Relaxed structures: In2CO

The C and O atoms of In2CO were arranged in different patterns on the sites that they share. All patterns used one cell of 16 atoms with 8 of these sites, and the atoms and the lattice relaxed.

In2CO (R-3m), relaxed in PBE (Quantum ESPRESSO):
{"group": "R-3m", "cell": {"a": 3.42, "c": 16.521}, "sites": [["C", "3b", 0, 0, 0.5], ["In", "6c", 0, 0, 0.2435], ["O", "3a", 0, 0, 0]]}
